Relaxed structures: VCrIr6

In VCrIr6, one Ir atom in 18 (site 2 of 2) was replaced by Fe, Co or Pd. All runs used one cell of 24 atoms, in which the atoms and the lattice relaxed.

VCrIr6 (P-6m2), relaxed in r2SCAN+rVV10:
{"group": "P-6m2", "cell": {"a": 5.394, "c": 4.291}, "sites": [["Cr", "1f", "2/3", "1/3", 0.5], ["Ir", "3j", 0.5031, 0.0063, 0], ["Ir", "3k", 0.1661, 0.3323, 0.5], ["V", "1a", 0, 0, 0]]}

VCrIr6 (P-6m2), relaxed in HSE06:
{"group": "P-6m2", "cell": {"a": 5.379, "c": 4.276}, "sites": [["Cr", "1f", "2/3", "1/3", 0.5], ["Ir", "3j", 0.5035, 0.0069, 0], ["Ir", "3k", 0.1663, 0.3327, 0.5], ["V", "1a", 0, 0, 0]]}

Fe substituting for Ir (site 2 of 2) in VCrIr6 (P-6m2), 1 in 18, relaxed in r2SCAN:
24
Lattice="-2.6919 4.6678 4.2837 -2.6964 -4.6703 4.2836 5.3884 0.0026 4.2837" pbc="T T T"
Ir 0.001 -1.552 2.148
Ir -1.344 0.775 2.139
Ir -1.372 -2.324 4.29
V 0 0 4.284
Ir 2.721 -0.023 4.252
Ir -1.321 2.357 4.28
Ir -1.332 -3.895 6.426
Fe 1.341 -3.888 6.426
Cr -2.695 -1.558 6.426
Ir 0.011 -1.569 6.425
Cr 2.686 -1.577 6.425
Ir -1.344 0.776 6.429
Ir 1.344 0.775 6.42
Cr 0.017 3.13 6.426
V 2.669 -4.655 8.548
Ir 1.376 -2.346 8.539
Ir -1.37 -2.32 8.561
Ir -2.669 -0.021 8.596
V -0.022 0.014 8.587
Ir 2.687 -0.032 8.571
Ir -1.311 2.323 8.599
Ir 1.328 2.347 8.567
Ir -0.023 -1.523 10.705
Ir 1.307 0.781 10.713

Fe substituting for Ir (site 2 of 2) in VCrIr6 (P-6m2), 1 in 18, relaxed in PBEsol:
24
Lattice="-2.6815 4.6491 4.2687 -2.6855 -4.6514 4.2687 5.367 0.0023 4.2687" pbc="T T T"
Ir 0.002 -1.545 2.14
Ir -1.336 0.773 2.131
Ir 2.709 -0.021 4.238
Ir -1.366 -2.315 4.275
V 0.001 0 4.269
Ir -1.317 2.345 4.266
Ir -1.327 -3.881 6.404
Fe 1.34 -3.875 6.403
Cr -2.685 -1.55 6.403
Ir 0.012 -1.562 6.402
Cr 2.674 -1.569 6.402
Ir -1.338 0.771 6.406
Ir 1.339 0.771 6.398
Cr 0.014 3.117 6.404
V 2.661 -4.638 8.518
Ir -1.364 -2.311 8.531
Ir 1.368 -2.336 8.509
Ir 2.677 -0.03 8.54
Ir 1.322 2.337 8.537
Ir -2.66 -0.019 8.566
V -0.02 0.012 8.557
Ir -1.309 2.313 8.567
Ir -0.021 -1.517 10.668
Ir 1.303 0.777 10.675

Fe substituting for Ir (site 2 of 2) in VCrIr6 (P-6m2), 1 in 18, relaxed in r2SCAN+rVV10:
24
Lattice="-2.6843 4.6546 4.273 -2.6889 -4.6572 4.273 5.3731 0.0027 4.273" pbc="T T T"
Ir 0.002 -1.547 2.142
Ir -1.34 0.773 2.133
Ir 2.713 -0.023 4.242
Ir -1.368 -2.317 4.28
V 0.001 0 4.273
Ir -1.318 2.35 4.27
Ir -1.328 -3.885 6.41
Fe 1.338 -3.877 6.409
Cr -2.688 -1.553 6.409
Ir 0.011 -1.565 6.409
Cr 2.679 -1.572 6.409
Ir -1.34 0.774 6.413
Ir 1.341 0.772 6.404
Cr 0.016 3.121 6.41
V 2.662 -4.642 8.526
Ir -1.366 -2.314 8.539
Ir 1.371 -2.34 8.518
Ir 2.679 -0.031 8.549
Ir 1.325 2.34 8.546
Ir -2.661 -0.02 8.574
V -0.022 0.013 8.566
Ir -1.308 2.316 8.577
Ir -0.023 -1.519 10.678
Ir 1.304 0.779 10.686

Fe substituting for Ir (site 2 of 2) in VCrIr6 (P-6m2), 1 in 18, relaxed in HSE06:
24
Lattice="-2.6761 4.6426 4.2577 -2.6827 -4.6465 4.2578 5.3587 0.0037 4.2577" pbc="T T T"
Ir -0.001 -1.543 2.134
Ir 2.71 -0.029 4.227
Ir -1.366 -2.311 4.264
V 0 0 4.258
Ir -1.311 2.347 4.253
Ir -1.327 -3.873 6.386
Fe 1.321 -3.86 6.387
Cr -2.674 -1.554 6.387
Ir 0.008 -1.561 6.387
Cr 2.679 -1.567 6.388
Ir -1.337 0.778 6.389
Ir 1.336 0.772 6.381
Ir 4.017 0.773 6.384
Cr 0.02 3.105 6.385
V 2.65 -4.629 8.501
Ir -1.365 -2.308 8.509
Ir 1.373 -2.336 8.489
Ir -2.649 -0.026 8.542
V -0.025 0.015 8.53
Ir 2.671 -0.035 8.52
Ir -1.296 2.31 8.546
Ir 1.322 2.334 8.515
Ir -0.027 -1.514 10.641
Ir 1.298 0.78 10.648

Co substituting for Ir (site 2 of 2) in VCrIr6 (P-6m2), 1 in 18, relaxed in r2SCAN:
24
Lattice="-2.6858 4.6675 4.2854 -2.699 -4.6748 4.2851 5.3851 0.0078 4.2854" pbc="T T T"
Ir 0 -1.552 2.147
Ir -1.342 0.778 2.141
Ir -1.372 -2.327 4.294
V 0.002 -0.001 4.285
Ir 2.72 -0.02 4.256
Ir -1.316 2.356 4.283
Ir -1.337 -3.898 6.428
Co 1.33 -3.884 6.428
Cr -2.696 -1.56 6.428
Ir 0.008 -1.568 6.427
Cr 2.688 -1.563 6.428
Ir -1.345 0.774 6.43
Ir 1.344 0.776 6.424
Cr 0.012 3.122 6.428
Ir 1.373 -2.344 8.545
V 2.669 -4.659 8.567
Ir -1.37 -2.323 8.562
Ir -2.669 -0.024 8.596
V -0.015 0.011 8.574
Ir 2.687 -0.03 8.573
Ir -1.309 2.322 8.6
Ir 1.33 2.349 8.571
Ir -0.025 -1.524 10.711
Ir 1.308 0.785 10.715

Co substituting for Ir (site 2 of 2) in VCrIr6 (P-6m2), 1 in 18, relaxed in PBEsol:
24
Lattice="-2.6764 4.6488 4.2701 -2.688 -4.6557 4.2703 5.3642 0.0066 4.2701" pbc="T T T"
Ir 0 -1.545 2.139
Ir -1.335 0.775 2.133
Ir 2.707 -0.017 4.244
Ir -1.366 -2.318 4.278
V 0.002 -0.001 4.27
Ir -1.312 2.344 4.268
Ir -1.332 -3.882 6.406
Co 1.332 -3.873 6.405
Cr -2.687 -1.553 6.405
Ir 0.008 -1.561 6.405
Cr 2.676 -1.557 6.405
Ir -1.338 0.768 6.407
Ir 1.338 0.772 6.402
Cr 0.01 3.109 6.406
V 2.66 -4.641 8.534
Ir -1.364 -2.314 8.533
Ir 1.365 -2.334 8.516
V -0.015 0.009 8.546
Ir 2.678 -0.029 8.542
Ir 1.324 2.339 8.54
Ir -2.661 -0.022 8.565
Ir -1.308 2.313 8.567
Ir -0.023 -1.52 10.674
Ir 1.305 0.779 10.677

Co substituting for Ir (site 2 of 2) in VCrIr6 (P-6m2), 1 in 18, relaxed in r2SCAN+rVV10:
24
Lattice="-2.6785 4.6542 4.2745 -2.6914 -4.6617 4.2744 5.3699 0.0075 4.2745" pbc="T T T"
Ir 0 -1.547 2.141
Ir -1.338 0.776 2.135
Ir 2.712 -0.019 4.245
Ir -1.368 -2.32 4.283
V 0.002 -0.001 4.274
Ir -1.313 2.349 4.272
Ir -1.333 -3.887 6.412
Co 1.328 -3.874 6.412
Cr -2.689 -1.555 6.412
Ir 0.008 -1.564 6.411
Cr 2.68 -1.559 6.412
Ir -1.341 0.771 6.414
Ir 1.34 0.774 6.407
Cr 0.012 3.113 6.412
V 2.662 -4.646 8.545
Ir -1.366 -2.317 8.54
Ir 1.368 -2.337 8.523
Ir 1.326 2.342 8.549
Ir -2.662 -0.023 8.575
V -0.015 0.01 8.553
Ir 2.68 -0.03 8.552
Ir -1.306 2.315 8.578
Ir -0.025 -1.521 10.684
Ir 1.305 0.782 10.688

Co substituting for Ir (site 2 of 2) in VCrIr6 (P-6m2), 1 in 18, relaxed in HSE06:
24
Lattice="-2.6709 4.6422 4.2589 -2.685 -4.6506 4.2592 5.3557 0.0081 4.2589" pbc="T T T"
Ir -0.002 -1.542 2.135
Ir 2.709 -0.025 4.226
Ir -1.367 -2.313 4.269
V 0 0 4.259
V 5.34 0.015 4.263
Ir -1.305 2.346 4.257
Ir -1.335 -3.876 6.388
Co 1.299 -3.85 6.389
Cr -2.68 -1.553 6.389
Ir 0.004 -1.557 6.389
Cr 2.68 -1.556 6.39
Ir -1.341 0.772 6.393
Ir 1.335 0.773 6.383
Ir 4.017 0.783 6.384
Cr 0.016 3.099 6.387
Ir -1.365 -2.311 8.508
Ir 1.371 -2.333 8.488
Ir -2.65 -0.029 8.548
V -0.014 0.01 8.513
Ir 2.671 -0.035 8.52
Ir 1.324 2.336 8.518
Ir -1.295 2.308 8.551
Ir -0.024 -1.524 10.644
Ir 1.307 0.782 10.651

Pd substituting for Ir (site 2 of 2) in VCrIr6 (P-6m2), 1 in 18, relaxed in r2SCAN:
24
Lattice="-2.6972 4.686 4.3058 -2.7102 -4.6942 4.3065 5.4068 0.0072 4.3058" pbc="T T T"
V 0.013 -0.006 0.03
Ir -0.009 -1.558 2.145
Ir -1.346 0.778 2.153
Ir 1.34 0.785 2.157
Ir -1.38 -2.342 4.31
Ir -2.698 -0.038 4.304
V 0.006 -0.004 4.306
Ir 2.7 -0.024 4.322
Ir -1.316 2.355 4.308
Cr -2.711 -1.565 6.459
Ir -0.01 -1.554 6.455
Cr 2.706 -1.537 6.459
Ir -1.348 0.776 6.459
Ir 1.344 0.786 6.467
Cr -0.013 3.111 6.459
Ir 2.707 3.128 6.47
Ir -1.372 -2.329 8.608
Ir 1.372 -2.322 8.628
Ir -2.71 -0.036 8.596
V 0.011 -0.008 8.582
Ir -1.326 2.359 8.596
Ir 1.325 2.363 8.612
Pd -1.344 0.775 10.765
Ir 1.354 0.784 10.753

Pd substituting for Ir (site 2 of 2) in VCrIr6 (P-6m2), 1 in 18, relaxed in PBEsol:
24
Lattice="-2.6869 4.6668 4.2899 -2.6986 -4.6741 4.2904 5.3851 0.0065 4.2899" pbc="T T T"
V 0.01 -0.005 0.027
Ir -0.008 -1.551 2.138
Ir -1.34 0.775 2.145
Ir 1.335 0.781 2.148
Ir -1.373 -2.332 4.294
Ir -2.687 -0.036 4.288
V 0.005 -0.003 4.29
Ir 2.69 -0.023 4.304
Ir -1.313 2.345 4.292
Cr -2.699 -1.558 6.435
Ir -0.009 -1.547 6.432
Cr 2.696 -1.533 6.436
Ir -1.341 0.773 6.435
Ir 1.339 0.782 6.442
Cr -0.011 3.098 6.434
Ir 2.697 3.116 6.445
Ir -1.366 -2.319 8.577
Ir 1.366 -2.314 8.594
Ir -2.699 -0.033 8.566
V 0.009 -0.007 8.554
Ir -1.323 2.348 8.566
Ir 1.321 2.353 8.58
Pd -1.337 0.771 10.725
Ir 1.348 0.779 10.715

Pd substituting for Ir (site 2 of 2) in VCrIr6 (P-6m2), 1 in 18, relaxed in r2SCAN+rVV10:
24
Lattice="-2.6895 4.6727 4.2947 -2.7024 -4.6807 4.2954 5.3914 0.0071 4.2947" pbc="T T T"
V 0.012 -0.006 0.029
Ir -0.009 -1.553 2.14
Ir -1.342 0.776 2.147
Ir 1.337 0.782 2.151
Ir -1.375 -2.335 4.299
Ir -2.69 -0.037 4.293
V 0.005 -0.004 4.295
Ir 2.693 -0.024 4.31
Ir -1.313 2.348 4.297
Cr -2.703 -1.56 6.443
Ir -0.009 -1.55 6.439
Cr 2.698 -1.534 6.443
Ir -1.344 0.774 6.443
Ir 1.34 0.784 6.45
Cr -0.012 3.102 6.442
Ir 2.699 3.119 6.453
Ir -1.368 -2.323 8.586
Ir 1.368 -2.317 8.605
Ir -2.702 -0.035 8.575
V 0.01 -0.008 8.561
Ir -1.323 2.352 8.575
Ir 1.322 2.356 8.59
Pd -1.34 0.772 10.737
Ir 1.35 0.782 10.726

Pd substituting for Ir (site 2 of 2) in VCrIr6 (P-6m2), 1 in 18, relaxed in HSE06:
24
Lattice="-2.6805 4.6597 4.2805 -2.6964 -4.6704 4.282 5.3757 0.0085 4.2805" pbc="T T T"
V 0.016 -0.008 0.032
Ir -0.013 -1.55 2.13
Ir -1.339 0.775 2.14
Ir 1.334 0.782 2.145
Ir -1.373 -2.331 4.288
Ir -2.681 -0.044 4.278
V 0.007 -0.005 4.281
Ir 2.685 -0.028 4.3
Ir -1.303 2.342 4.284
Cr -2.702 -1.554 6.422
Ir -0.011 -1.548 6.417
Cr 2.687 -1.528 6.419
Ir -1.342 0.77 6.422
Ir 1.334 0.785 6.432
Cr -0.014 3.095 6.423
Ir 2.69 3.108 6.435
Ir -2.696 -0.042 8.542
V 0.014 -0.011 8.53
Ir -1.315 2.347 8.543
Ir -1.365 -2.317 8.556
Ir 1.366 -2.307 8.582
Ir 1.317 2.351 8.562
Pd -1.34 0.771 10.703
Ir 1.348 0.783 10.688
